Relaxed structures: Al2B5N7

The amount of Zn in Al2B5N7 was varied, by putting it in place of one B atom (site 2 of 5) in cells of 56 and 14 atoms. In each cell the atoms and the lattice relaxed.

Al2B5N7 (R3m), relaxed in PBEsol:
{"group": "R3m", "cell": {"a": 2.715, "c": 46.943}, "sites": [["Al", "3a", 0, 0, 0.1418], ["Al", "3a", 0, 0, 0.2865], ["B", "3a", 0, 0, 0.0044], ["B", "3a", 0, 0, 0.4256], ["B", "3a", 0, 0, 0.5704], ["B", "3a", 0, 0, 0.715], ["B", "3a", 0, 0, 0.8596], ["N", "3a", 0, 0, 0.0372], ["N", "3a", 0, 0, 0.182], ["N", "3a", 0, 0, 0.3267], ["N", "3a", 0, 0, 0.458], ["N", "3a", 0, 0, 0.6028], ["N", "3a", 0, 0, 0.7477], ["N", "3a", 0, 0, 0.8924]]}

Al2B5N7 (R3m), relaxed in r2SCAN+D4:
{"group": "R3m", "cell": {"a": 2.716, "c": 46.801}, "sites": [["Al", "3a", 0, 0, 0.1417], ["Al", "3a", 0, 0, 0.2864], ["B", "3a", 0, 0, 0.0043], ["B", "3a", 0, 0, 0.4258], ["B", "3a", 0, 0, 0.5704], ["B", "3a", 0, 0, 0.715], ["B", "3a", 0, 0, 0.8596], ["N", "3a", 0, 0, 0.0371], ["N", "3a", 0, 0, 0.1818], ["N", "3a", 0, 0, 0.3264], ["N", "3a", 0, 0, 0.4583], ["N", "3a", 0, 0, 0.603], ["N", "3a", 0, 0, 0.7478], ["N", "3a", 0, 0, 0.8924]]}

Zn substituting for B (site 2 of 5) in Al2B5N7 (R3m), 5% Zn, spin-polarized, relaxed in r2SCAN:
{"group": "R3m", "cell": {"a": 5.487, "c": 47.278}, "sites": [["Al", "3a", 0, 0, 0.2142], ["Al", "3a", 0, 0, 0.3602], ["Al", "9b", 0.0005, 0.5002, 0.3587], ["Al", "9b", 0.0099, 0.505, 0.2121], ["B", "3a", 0, 0, 0.0741], ["B", "3a", 0, 0, 0.4943], ["B", "3a", 0, 0, 0.6408], ["B", "3a", 0, 0, 0.785], ["B", "9b", 0.0001, 0.5, 0.7846], ["B", "9b", 0.0044, 0.5022, 0.9301], ["B", "9b", 0.167, 0.334, 0.8286], ["B", "9b", 0.1675, 0.3349, 0.4077], ["B", "9b", 0.1702, 0.3404, 0.975], ["N", "3a", 0, 0, 0.0416], ["N", "3a", 0, 0, 0.1736], ["N", "3a", 0, 0, 0.3209], ["N", "3a", 0, 0, 0.4619], ["N", "3a", 0, 0, 0.6083], ["N", "3a", 0, 0, 0.7524], ["N", "3a", 0, 0, 0.8891], ["N", "9b", 0.0009, 0.5004, 0.3187], ["N", "9b", 0.0011, 0.5006, 0.7521], ["N", "9b", 0.0063, 0.5032, 0.1723], ["N", "9b", 0.1671, 0.3343, 0.7959], ["N", "9b", 0.1675, 0.3349, 0.2308], ["N", "9b", 0.168, 0.3361, 0.3755], ["N", "9b", 0.1858, 0.3716, 0.9429], ["Zn", "3a", 0, 0, 0.9281]]}

Zn substituting for B (site 2 of 5) in Al2B5N7 (R3m), 5% Zn, spin-polarized, relaxed in PBEsol (doubtful):
{"group": "R3m", "cell": {"a": 5.473, "c": 47.363}, "sites": [["Al", "3a", 0, 0, 0.2141], ["Al", "3a", 0, 0, 0.3602], ["Al", "9b", 0.0005, 0.5003, 0.3586], ["Al", "9b", 0.0109, 0.5055, 0.2119], ["B", "3a", 0, 0, 0.0743], ["B", "3a", 0, 0, 0.4941], ["B", "3a", 0, 0, 0.6408], ["B", "3a", 0, 0, 0.785], ["B", "9b", 0.0002, 0.5001, 0.7847], ["B", "9b", 0.0045, 0.5022, 0.9302], ["B", "9b", 0.167, 0.334, 0.8286], ["B", "9b", 0.1674, 0.3349, 0.4079], ["B", "9b", 0.1701, 0.3401, 0.9749], ["N", "3a", 0, 0, 0.0419], ["N", "3a", 0, 0, 0.1734], ["N", "3a", 0, 0, 0.3208], ["N", "3a", 0, 0, 0.4618], ["N", "3a", 0, 0, 0.6083], ["N", "3a", 0, 0, 0.7525], ["N", "3a", 0, 0, 0.8893], ["N", "9b", 0.0009, 0.5005, 0.3185], ["N", "9b", 0.0011, 0.5006, 0.7522], ["N", "9b", 0.0063, 0.5031, 0.1721], ["N", "9b", 0.1672, 0.3343, 0.7959], ["N", "9b", 0.1674, 0.3349, 0.2311], ["N", "9b", 0.1681, 0.3363, 0.3758], ["N", "9b", 0.1856, 0.3712, 0.9429], ["Zn", "3a", 0, 0, 0.9282]]}

Zn substituting for B (site 2 of 5) in Al2B5N7 (R3m), 5% Zn, spin-polarized, relaxed in r2SCAN+D4:
{"group": "R3m", "cell": {"a": 5.475, "c": 47.215}, "sites": [["Al", "3a", 0, 0, 0.7142], ["Al", "3a", 0, 0, 0.8602], ["Al", "9b", 0.0005, 0.5003, 0.8587], ["Al", "9b", 0.0101, 0.5051, 0.7121], ["B", "3a", 0, 0, 0.1408], ["B", "3a", 0, 0, 0.285], ["B", "3a", 0, 0, 0.5742], ["B", "3a", 0, 0, 0.9943], ["B", "9b", 0.0001, 0.5001, 0.2847], ["B", "9b", 0.0042, 0.5021, 0.43], ["B", "9b", 0.167, 0.334, 0.3286], ["B", "9b", 0.1675, 0.3349, 0.9078], ["B", "9b", 0.1702, 0.3405, 0.4749], ["N", "3a", 0, 0, 0.1082], ["N", "3a", 0, 0, 0.2525], ["N", "3a", 0, 0, 0.389], ["N", "3a", 0, 0, 0.5416], ["N", "3a", 0, 0, 0.6737], ["N", "3a", 0, 0, 0.8209], ["N", "3a", 0, 0, 0.9619], ["N", "9b", 0.001, 0.5005, 0.8187], ["N", "9b", 0.0011, 0.5006, 0.2521], ["N", "9b", 0.0063, 0.5032, 0.6723], ["N", "9b", 0.1672, 0.3343, 0.2959], ["N", "9b", 0.1675, 0.335, 0.7308], ["N", "9b", 0.168, 0.3361, 0.8755], ["N", "9b", 0.1857, 0.3714, 0.4429], ["Zn", "3a", 0, 0, 0.428]]}

Zn substituting for B (site 2 of 5) in Al2B5N7 (R3m), 20% Zn, spin-polarized, relaxed in r2SCAN:
14
Lattice="1.3908 2.409 0 -1.3908 2.409 0 0 -1.606 16.4599" pbc="T T T"
B 0 0 0.397
N 0 0 1.94
B 0 3.212 2.456
N 0 3.212 3.996
B 0 1.606 4.523
N 0 1.606 6.052
Al 0 0 6.8
N 0 0 8.688
B 0 3.212 9.225
N 0 3.212 10.713
Zn 0 1.606 11.815
N 0 1.606 13.705
Al 0 0 14.452
N 0 0 16.343

Zn substituting for B (site 2 of 5) in Al2B5N7 (R3m), 20% Zn, spin-polarized, relaxed in PBEsol:
14
Lattice="1.3866 2.4017 0 -1.3866 2.4017 0 0 -1.6011 16.4745" pbc="T T T"
B 0 0 0.398
N 0 0 1.943
B 0 3.202 2.455
N 0 3.202 3.996
B 0 1.601 4.518
N 0 1.601 6.046
Al 0 0 6.813
N 0 0 8.709
B 0 3.202 9.243
N 0 3.202 10.733
Zn 0 1.601 11.815
N 0 1.601 13.7
Al 0 0 14.469
N 0 0 16.366

Zn substituting for B (site 2 of 5) in Al2B5N7 (R3m), 20% Zn, spin-polarized, relaxed in r2SCAN+D4:
14
Lattice="1.3874 2.403 0 -1.3874 2.403 0 0 -1.602 16.4302" pbc="T T T"
B 0 0 0.394
N 0 0 1.935
B 0 3.204 2.45
N 0 3.204 3.987
B 0 1.602 4.512
N 0 1.602 6.042
Al 0 0 6.792
N 0 0 8.675
B 0 3.204 9.21
N 0 3.204 10.697
Zn 0 1.602 11.795
N 0 1.602 13.679
Al 0 0 14.426
N 0 0 16.312
